Relaxed structures: HfTiCSi

In HfTiCSi, every Ti atom was replaced by V, Zr or Nb. Each began in the structure of HfTiCSi, and the atoms and the lattice relaxed within its symmetry.

HfVCSi (Pmn21), held on the lattice of HfTiCSi, relaxed in PBEsol:
{"group": "Pmn2_1", "cell": {"a": 3.042, "b": 6.955, "c": 5.1}, "sites": [["C", "2a", 0, 0.1517, 0.7728], ["Hf", "2a", 0, 0.629, 0.1677], ["Si", "2a", 0, 0.7207, 0.6692], ["V", "2a", 0, 0.0186, 0.3903]]}
